Crystal record: Mg2Zn2S2SeTe (P1)

This crystal was modelled from Zn4S2SeTe (Pm; itself made from ZnSe by substitution) by making a 2 + 2 superlattice of Zn and Mg (010) planes (on the ordered crystal's own axes).

PBE: plane-wave DFT (VASP), gave the structure
HSE06@PBE: hybrid DFT (GPAW), at the PBE geometry
PET-MAD-S 1.6: machine-learned potential, relaxed for itself

Computing times, on virtual CPUs of a shared server
Method | k-points | One run
PBE (VASP) | 4×4×3 | not given
HSE06@PBE (GPAW) | 2×2×2 | 4.4 min on 4 CPUs
PET-MAD-S 1.6 | n/a | under 1 s on 1 CPU
One run is the wall time to compute the 16-atom cell from scratch, at fixed geometry with those k-points, plus any analysis of its bands, orbitals and charges, which differs between methods.

Spin-orbit coupling is left out of the properties listed below, though the crystal holds Te. The formation energy's elemental references include the S8 molecule.

The crystal is triclinic, P1 (No. 1), with a = 6.699 Å, b = 7.143 Å, c = 8.294 Å, α = 90.1°, β = 90.1°, γ = 90.1°. Its sites are S (0.385, 0.333, 0.009), (0.369, 0.348, 0.490), (0.884, 0.677, 0.008), (0.871, 0.659, 0.489); Mg (0.023, 0.362, 0.008), (0.458, 0.176, 0.745), (0.998, 0.805, 0.744), (0.516, 0.658, 0.007); Zn (0.014, 0.357, 0.493), (0.471, 0.175, 0.256), (0.999, 0.812, 0.256), (0.512, 0.656, 0.493); Se (0.386, 0.814, 0.743), (0.371, 0.834, 0.258); Te (0.878, 0.176, 0.745), (0.865, 0.159, 0.256).

Method | Band gap (eV) | Formation energy (eV/atom) | Volume per atom (Å³) | Bulk modulus (GPa)
PBE | 1.44 | −0.932 | 24.80 | n/a
HSE06@PBE | 2.26 | n/a | n/a | n/a
PET-MAD-S 1.6 | n/a | −1.136 | 24.21 | 55

In PBE the gap is direct in this ordered cell; the valence edge is mainly Te p. Local-orbital PBE in the program CP2K has no result, as it failed a test of convergence.

At 0 K, PET-MAD-S 1.6 finds no imaginary vibration in a supercell of 32 atoms.